Relaxed structures: Zn5SSe2Te2

The amount of Ga in Zn5SSe2Te2 was varied, by putting it in place of one Zn atom (site 1 of 5) in cells of 20 and 10 atoms. In each cell the atoms and the lattice relaxed.

Zn5SSe2Te2 (Imm2), relaxed in optB88-vdW (SIESTA):
{"group": "Imm2", "cell": {"a": 4.184, "b": 4.186, "c": 29.439}, "sites": [["S", "2b", 0, 0.5, 0.5465], ["Se", "2b", 0, 0.5, 0.749], ["Se", "2b", 0, 0.5, 0.9565], ["Te", "2b", 0, 0.5, 0.1451], ["Te", "2b", 0, 0.5, 0.3529], ["Zn", "2a", 0, 0, 0.004], ["Zn", "2a", 0, 0, 0.2008], ["Zn", "2a", 0, 0, 0.4086], ["Zn", "2a", 0, 0, 0.5895], ["Zn", "2a", 0, 0, 0.7971]]}

Ga substituting for Zn (site 1 of 5) in Zn5SSe2Te2 (Imm2), 10% Ga, relaxed in r2SCAN (VASP):
20
Lattice="-4.1895 0 -4.1039 -4.1954 0 4.1099 -2.0977 14.3543 2.0549" pbc="T T T"
Te -4.192 4.173 -2.074
Zn -4.192 0.109 0.003
S -6.15 1.378 0.005
S -2.235 1.378 0.001
Zn -4.192 5.749 0.003
Se -6.278 7.127 0.008
Se -2.107 7.127 -0.002
Zn -4.192 11.686 0.003
Se -6.286 13.047 0.016
Zn -6.29 2.618 2.058
Zn -2.098 2.615 2.055
Te -4.193 4.173 2.08
Zn -6.29 8.52 2.058
Zn -2.098 8.509 2.055
Te -8.389 10.086 2.055
Te -4.191 10.086 2.061
Ga -4.195 0.256 4.11
Zn -4.195 5.802 4.11
Zn -4.195 11.7 4.11
Se -6.294 13.047 4.1

Ga substituting for Zn (site 1 of 5) in Zn5SSe2Te2 (Imm2), 10% Ga, relaxed in PBEsol (VASP):
20
Lattice="-4.1691 0 -4.0855 -4.1684 0 4.0848 -2.0842 14.2714 2.0424" pbc="T T T"
Te -4.17 4.146 -2.065
Zn -4.169 0.106 0
S -6.122 1.37 0
S -2.216 1.37 0
Zn -4.169 5.72 0
Se -6.243 7.086 0.002
Se -2.095 7.086 -0.003
Zn -4.169 11.625 0
Se -6.252 12.973 0.01
Zn -6.253 2.598 2.042
Zn -2.084 2.596 2.042
Zn -6.253 8.471 2.042
Zn -2.084 8.465 2.042
Te -8.339 10.03 2.039
Te -4.167 10.03 2.045
Te -4.168 4.146 2.064
Ga -4.168 0.256 4.085
Zn -4.168 5.767 4.085
Zn -4.168 11.63 4.085
Se -6.254 12.973 4.074

Ga substituting for Zn (site 1 of 5) in Zn5SSe2Te2 (Imm2), 10% Ga, relaxed in optB88-vdW (SIESTA):
20
Lattice="-4.2699 0 -4.1939 -4.2684 0 4.1925 -2.1342 14.7164 2.0962" pbc="T T T"
Te -4.27 4.287 -2.124
Zn -4.269 0.091 -0.001
S -6.251 1.427 -0.001
S -2.288 1.427 -0.001
Zn -4.269 5.899 -0.001
Se -6.393 7.309 0.002
Se -2.146 7.309 -0.004
Zn -4.269 11.979 -0.001
Se -6.404 13.368 0.019
Zn -6.403 2.687 2.095
Zn -2.134 2.686 2.096
Te -4.268 4.287 2.123
Zn -6.403 8.732 2.096
Zn -2.134 8.72 2.096
Te -8.542 10.337 2.093
Te -4.265 10.337 2.098
Ga -4.268 0.257 4.192
Zn -4.268 5.956 4.192
Zn -4.268 11.984 4.192
Se -6.403 13.368 4.172

Ga substituting for Zn (site 1 of 5) in Zn5SSe2Te2 (Imm2), 20% Ga, relaxed in r2SCAN (VASP):
10
Lattice="4.4126 0 0 0 0 -4.099 2.2063 13.7149 2.0495" pbc="T T T"
Zn 2.206 2.453 -2.049
Te 4.413 3.9 -2.049
Zn 2.206 8.165 -2.049
Te 4.413 9.63 -2.049
Ga 4.413 0.368 0
S 2.206 1.188 0
Zn 4.413 5.514 0
Se 2.206 6.768 0
Zn 4.413 11.242 0
Se 2.206 12.489 0

Ga substituting for Zn (site 1 of 5) in Zn5SSe2Te2 (Imm2), 20% Ga, relaxed in PBEsol (VASP):
10
Lattice="4.3955 0 0 0 0 -4.0766 2.1978 13.5769 2.0383" pbc="T T T"
Zn 2.198 2.426 -2.038
Te 4.396 3.848 -2.038
Zn 2.198 8.083 -2.038
Te 4.395 9.535 -2.038
Ga 4.396 0.368 0
S 2.198 1.178 0
Zn 4.396 5.457 0
Se 2.198 6.694 0
Zn 4.396 11.142 0
Se 2.198 12.365 0

Ga substituting for Zn (site 1 of 5) in Zn5SSe2Te2 (Imm2), 20% Ga, relaxed in optB88-vdW (SIESTA):
10
Lattice="4.4982 0 0 0 0 -4.1814 2.2491 14.112 2.0907" pbc="T T T"
Zn 2.249 2.549 -2.091
Te 4.498 4.034 -2.091
Zn 2.249 8.393 -2.091
Te 4.498 9.892 -2.091
Ga 4.498 0.361 0
S 2.249 1.247 0
Zn 4.498 5.687 0
Se 2.249 6.96 0
Zn 4.498 11.548 0
Se 2.249 12.831 0
